Relaxed structures: K2SnBr4

In K2SnBr4, every Sn atom was replaced by Ge or Pb. Each began in the structure of K2SnBr4, and the atoms and the lattice relaxed within its symmetry.

K2SnBr4 (C2/m), relaxed in optPBE-vdW (VASP) (doubtful: it relaxed to a cell whose proportions differ from the given one's by over 8%):
{"group": "C2/m", "cell": {"a": 13.783, "b": 4.447, "c": 9.149, "beta": 118.42}, "sites": [["Br", "4i", 0.0668, 0, 0.3616], ["Br", "4i", 0.1664, 0.5, 0.0671], ["K", "4i", 0.1501, 0.5, 0.6754], ["Sn", "2a", 0, 0, 0]]}

K2SnBr4 (C2/m), relaxed in LDA (GPAW):
{"group": "C2/m", "cell": {"a": 13.525, "b": 4.226, "c": 8.851, "beta": 119.08}, "sites": [["Br", "4i", 0.0601, 0, 0.3607], ["Br", "4i", 0.1682, 0.5, 0.0691], ["K", "4i", 0.1446, 0.5, 0.6789], ["Sn", "2a", 0, 0, 0]]}

K2SnBr4 (C2/m), relaxed in rev-vdW-DF2 (CP2K) (doubtful: it relaxed to a cell whose proportions differ from the given one's by over 8%):
{"group": "C2/m", "cell": {"a": 13.607, "b": 4.449, "c": 9.097, "beta": 117.83}, "sites": [["Br", "4i", 0.0672, 0, 0.3634], ["Br", "4i", 0.1683, 0.5, 0.0651], ["K", "4i", 0.1513, 0.5, 0.6743], ["Sn", "2a", 0, 0, 0]]}

K2GeBr4 (C2/m), relaxed in PBEsol (our DFT code):
{"group": "C2/m", "cell": {"a": 13.25, "b": 4.19, "c": 8.778, "beta": 117.13}, "sites": [["Br", "4i", 0.059, 0, 0.346], ["Br", "4i", 0.1555, 0.5, 0.0566], ["Ge", "2a", 0, 0, 0], ["K", "4i", 0.1541, 0.5, 0.6749]]}

K2GeBr4 (C2/m), relaxed in LDA (GPAW):
{"group": "C2/m", "cell": {"a": 12.718, "b": 4.125, "c": 8.616, "beta": 116.89}, "sites": [["Br", "4i", 0.0632, 0, 0.3496], ["Br", "4i", 0.1591, 0.5, 0.0553], ["Ge", "2a", 0, 0, 0], ["K", "4i", 0.1555, 0.5, 0.672]]}

K2GeBr4 (C2/m), relaxed in rev-vdW-DF2 (CP2K):
{"group": "C2/m", "cell": {"a": 13.151, "b": 4.289, "c": 8.891, "beta": 116.82}, "sites": [["Br", "4i", 0.0645, 0, 0.3504], ["Br", "4i", 0.159, 0.5, 0.055], ["Ge", "2a", 0, 0, 0], ["K", "4i", 0.1566, 0.5, 0.6722]]}

K2PbBr4 (C2/m), relaxed in optPBE-vdW (VASP) (doubtful: it relaxed to a cell whose proportions differ from the given one's by over 8%):
{"group": "C2/m", "cell": {"a": 14.063, "b": 4.456, "c": 9.235, "beta": 119.21}, "sites": [["Br", "4i", 0.0651, 0, 0.3644], ["Br", "4i", 0.1686, 0.5, 0.0705], ["K", "4i", 0.1464, 0.5, 0.6774], ["Pb", "2a", 0, 0, 0]]}

K2PbBr4 (C2/m), relaxed in LDA (GPAW):
{"group": "C2/m", "cell": {"a": 13.888, "b": 4.228, "c": 8.942, "beta": 120.18}, "sites": [["Br", "4i", 0.0578, 0, 0.3634], ["Br", "4i", 0.17, 0.5, 0.0726], ["K", "4i", 0.1413, 0.5, 0.682], ["Pb", "2a", 0, 0, 0]]}

K2PbBr4 (C2/m), relaxed in rev-vdW-DF2 (CP2K) (doubtful: it relaxed to a cell whose proportions differ from the given one's by over 8%):
{"group": "C2/m", "cell": {"a": 13.949, "b": 4.438, "c": 9.189, "beta": 118.81}, "sites": [["Br", "4i", 0.0632, 0, 0.3641], ["Br", "4i", 0.1698, 0.5, 0.0681], ["K", "4i", 0.147, 0.5, 0.6772], ["Pb", "2a", 0, 0, 0]]}

K2GeBr4 (C2/m), held on the lattice of K2SnBr4, relaxed in HSE06 (our DFT code):
{"group": "C2/m", "cell": {"a": 14.856, "b": 4.359, "c": 9.187, "beta": 121.04}, "sites": [["Br", "4i", 0.0388, 0, 0.333], ["Br", "4i", 0.1489, 0.5, 0.0802], ["Ge", "2a", 0, 0, 0], ["K", "4i", 0.1451, 0.5, 0.6939]]}

K2GeBr4 (C2/m), held on the lattice of K2SnBr4, relaxed in PBEsol (our DFT code):
{"group": "C2/m", "cell": {"a": 14.267, "b": 4.29, "c": 9.044, "beta": 119.86}, "sites": [["Br", "4i", 0.0426, 0, 0.3361], ["Br", "4i", 0.1505, 0.5, 0.0725], ["Ge", "2a", 0, 0, 0], ["K", "4i", 0.1463, 0.5, 0.6894]]}

K2GeBr4 (C2/m), held on the lattice of K2SnBr4, relaxed in r2SCAN (our DFT code):
{"group": "C2/m", "cell": {"a": 14.403, "b": 4.344, "c": 9.137, "beta": 120.24}, "sites": [["Br", "4i", 0.0449, 0, 0.3373], ["Br", "4i", 0.1515, 0.5, 0.0729], ["Ge", "2a", 0, 0, 0], ["K", "4i", 0.1464, 0.5, 0.6883]]}

K2GeBr4 (C2/m), held on the lattice of K2SnBr4, relaxed in LDA (GPAW):
{"group": "C2/m", "cell": {"a": 13.537, "b": 4.225, "c": 8.851, "beta": 119.11}, "sites": [["Br", "4i", 0.0496, 0, 0.3421], ["Br", "4i", 0.1548, 0.5, 0.0653], ["Ge", "2a", 0, 0, 0], ["K", "4i", 0.1484, 0.5, 0.6825]]}

K2GeBr4 (C2/m), held on the lattice of K2SnBr4, relaxed in rev-vdW-DF2 (CP2K) (doubtful: it relaxed to a cell whose proportions differ from the given one's by over 8%):
{"group": "C2/m", "cell": {"a": 13.66, "b": 4.439, "c": 9.109, "beta": 118.01}, "sites": [["Br", "4i", 0.0562, 0, 0.3446], ["Br", "4i", 0.1558, 0.5, 0.0596], ["Ge", "2a", 0, 0, 0], ["K", "4i", 0.1534, 0.5, 0.6788]]}
